Magnetic moments of Ni3AuSi6 (R-3m)

The starting structure is Materials Project mp-1078240.

VASP relaxed the atoms and the lattice in PBE, with PBE PAW potentials (Si, Ni_pv, Au), a 520 eV cutoff, Gaussian smearing of 0.1 eV and 8×8×8 k-points along the computed cell's own vectors. The spins are collinear and spin–orbit coupling is left out, so no moment has an orbital part. An atom's moment is the part within a sphere round it, so the atoms' moments needn't add up to the cell's.

Computing times, on virtual CPUs of a shared Intel Xeon server
Method | k-points | Work | Runs | Total CPU time
PBE (VASP) | 8×8×8 | 1 cell of 10 atoms, relaxed | 7 | 7.7 h
A total includes any relaxation, mostly from another method's geometry, and further runs for band edges, spin states, other properties or references, whose cells and meshes can differ.

The PBE formation energy is against the pure elements, each relaxed by the same method, and has no fitted corrections. In a test on known compounds, such values lay typically 0.05 eV per atom from measured enthalpies, and over 0.18 in one case of ten. It doesn't show whether the crystal is stable against other compounds.

The crystal is trigonal (R-3m). Its 10-atom cell in extended XYZ format, in Å:
10
Lattice="3.7748 0 0 -1.8874 -3.2691 0 0 2.1794 -11.3322" pbc="T T T"
Si 1.887 -1.09 -1.589
Si 0 0 -9.743
Si 1.887 1.09 -8.033
Si 0 -2.179 -3.299
Si 1.887 -1.09 -6.491
Si 0 0 -4.841
Ni 1.887 1.09 -5.666
Ni 1.887 -1.09 -8.775
Ni 0 0 -2.558
Au 0 0 0

Spin moments in μB, in the same order of atoms:
PBE: 0.00 0.00 0.00 0.00 0.00 0.00 0.00 0.00 0.00 0.00

Net spin moment of the 10-atom cell: PBE gives 0.00 μB
Formation energy: PBE gives −0.334 eV/atom
Volume: PBE gives 13.98 Å³ per atom

In PBE the state given has no atom with a moment of 0.1 μB or more, and no gap or one of under 0.1 eV. Its spins started with sizes of 1.5 μB on Ni. The crystal was first relaxed from a start with parallel spins, and two other patterns of signs were then tried at that geometry. Both ended with much the same moments as the first. An order that wasn't tried may lie lower. The relaxation kept the symmetry of the atoms and their starting spins. Any distortions of under 0.02 Å were then averaged out.

The measured lattice constant a is 3.769 Å (Stacher, 2014), while PBE gives 3.775 Å. The measured lattice constant c is 33.87 Å (Stacher, 2014), while PBE gives 33.997 Å.